Relaxed structures: CaCoGe

Hydrostatic pressure was applied to CaCoGe. The atoms and the lattice relaxed at each pressure.

CaCoGe (P4/nmm), relaxed in PBEsol (VASP):
{"group": "P4/nmm", "origin": 2, "cell": {"a": 3.991, "c": 6.892}, "sites": [["Ca", "2c", 0.25, 0.25, 0.6784], ["Co", "2a", 0.25, 0.75, 0], ["Ge", "2c", 0.25, 0.25, 0.1836]]}

CaCoGe (P4/nmm), relaxed in mBEEF (VASP) (doubtful: it relaxed to a cell whose proportions differ from the given one's by over 8%):
{"group": "P4/nmm", "origin": 2, "cell": {"a": 3.942, "c": 7.726}, "sites": [["Ca", "2c", 0.25, 0.25, 0.6889], ["Co", "2a", 0.25, 0.75, 0], ["Ge", "2c", 0.25, 0.25, 0.1576]]}

CaCoGe (P4/nmm), relaxed in HSE06 (our DFT code):
{"group": "P4/nmm", "origin": 2, "cell": {"a": 4.026, "c": 7.003}, "sites": [["Ca", "2c", 0.25, 0.25, 0.6835], ["Co", "2a", 0.25, 0.75, 0], ["Ge", "2c", 0.25, 0.25, 0.1749]]}

CaCoGe (P4/nmm), relaxed in HSE12s (our DFT code):
{"group": "P4/nmm", "origin": 2, "cell": {"a": 4.091, "c": 6.767}, "sites": [["Ca", "2c", 0.25, 0.25, 0.6843], ["Co", "2a", 0.25, 0.75, 0], ["Ge", "2c", 0.25, 0.25, 0.1761]]}

CaCoGe (P4/nmm), at 3 GPa, relaxed in r2SCAN (our DFT code):
{"group": "P4/nmm", "origin": 2, "cell": {"a": 3.999, "c": 6.706}, "sites": [["Ca", "2c", 0.25, 0.25, 0.6764], ["Co", "2a", 0.25, 0.75, 0], ["Ge", "2c", 0.25, 0.25, 0.1883]]}

CaCoGe (P4/nmm), at 3 GPa, relaxed in PBEsol (VASP):
{"group": "P4/nmm", "origin": 2, "cell": {"a": 3.964, "c": 6.688}, "sites": [["Ca", "2c", 0.25, 0.25, 0.6741], ["Co", "2a", 0.25, 0.75, 0], ["Ge", "2c", 0.25, 0.25, 0.1893]]}

CaCoGe (P4/nmm), at 3 GPa, relaxed in mBEEF (VASP):
{"group": "P4/nmm", "origin": 2, "cell": {"a": 3.991, "c": 6.774}, "sites": [["Ca", "2c", 0.25, 0.25, 0.6759], ["Co", "2a", 0.25, 0.75, 0], ["Ge", "2c", 0.25, 0.25, 0.1823]]}

CaCoGe (P4/nmm), at 3 GPa, relaxed in HSE06 (our DFT code):
{"group": "P4/nmm", "origin": 2, "cell": {"a": 4.008, "c": 6.707}, "sites": [["Ca", "2c", 0.25, 0.25, 0.6778], ["Co", "2a", 0.25, 0.75, 0], ["Ge", "2c", 0.25, 0.25, 0.1827]]}

CaCoGe (P4/nmm), at 3 GPa, relaxed in HSE12s (our DFT code):
{"group": "P4/nmm", "origin": 2, "cell": {"a": 4.054, "c": 6.592}, "sites": [["Ca", "2c", 0.25, 0.25, 0.6797], ["Co", "2a", 0.25, 0.75, 0], ["Ge", "2c", 0.25, 0.25, 0.1809]]}

CaCoGe (P4/nmm), at 6 GPa, relaxed in r2SCAN (our DFT code):
{"group": "P4/nmm", "origin": 2, "cell": {"a": 3.967, "c": 6.596}, "sites": [["Ca", "2c", 0.25, 0.25, 0.6737], ["Co", "2a", 0.25, 0.75, 0], ["Ge", "2c", 0.25, 0.25, 0.1914]]}

CaCoGe (P4/nmm), at 6 GPa, relaxed in PBEsol (VASP):
{"group": "P4/nmm", "origin": 2, "cell": {"a": 3.932, "c": 6.581}, "sites": [["Ca", "2c", 0.25, 0.25, 0.6715], ["Co", "2a", 0.25, 0.75, 0], ["Ge", "2c", 0.25, 0.25, 0.1925]]}

CaCoGe (P4/nmm), at 6 GPa, relaxed in HSE06 (our DFT code):
{"group": "P4/nmm", "origin": 2, "cell": {"a": 3.978, "c": 6.577}, "sites": [["Ca", "2c", 0.25, 0.25, 0.6749], ["Co", "2a", 0.25, 0.75, 0], ["Ge", "2c", 0.25, 0.25, 0.1862]]}

CaCoGe (P4/nmm), at 6 GPa, relaxed in HSE12s (our DFT code):
{"group": "P4/nmm", "origin": 2, "cell": {"a": 4.018, "c": 6.482}, "sites": [["Ca", "2c", 0.25, 0.25, 0.6768], ["Co", "2a", 0.25, 0.75, 0], ["Ge", "2c", 0.25, 0.25, 0.184]]}

CaCoGe (P4/nmm), at 9 GPa, relaxed in r2SCAN (our DFT code):
{"group": "P4/nmm", "origin": 2, "cell": {"a": 3.937, "c": 6.513}, "sites": [["Ca", "2c", 0.25, 0.25, 0.6717], ["Co", "2a", 0.25, 0.75, 0], ["Ge", "2c", 0.25, 0.25, 0.1937]]}

CaCoGe (P4/nmm), at 9 GPa, relaxed in PBEsol (VASP):
{"group": "P4/nmm", "origin": 2, "cell": {"a": 3.902, "c": 6.499}, "sites": [["Ca", "2c", 0.25, 0.25, 0.6696], ["Co", "2a", 0.25, 0.75, 0], ["Ge", "2c", 0.25, 0.25, 0.1951]]}

CaCoGe (P4/nmm), at 9 GPa, relaxed in mBEEF (VASP):
{"group": "P4/nmm", "origin": 2, "cell": {"a": 3.935, "c": 6.529}, "sites": [["Ca", "2c", 0.25, 0.25, 0.6704], ["Co", "2a", 0.25, 0.75, 0], ["Ge", "2c", 0.25, 0.25, 0.1884]]}

CaCoGe (P4/nmm), at 9 GPa, relaxed in HSE06 (our DFT code):
{"group": "P4/nmm", "origin": 2, "cell": {"a": 3.949, "c": 6.487}, "sites": [["Ca", "2c", 0.25, 0.25, 0.6728], ["Co", "2a", 0.25, 0.75, 0], ["Ge", "2c", 0.25, 0.25, 0.1888]]}

CaCoGe (P4/nmm), at 9 GPa, relaxed in HSE12s (our DFT code):
{"group": "P4/nmm", "origin": 2, "cell": {"a": 3.985, "c": 6.4}, "sites": [["Ca", "2c", 0.25, 0.25, 0.6747], ["Co", "2a", 0.25, 0.75, 0], ["Ge", "2c", 0.25, 0.25, 0.1864]]}
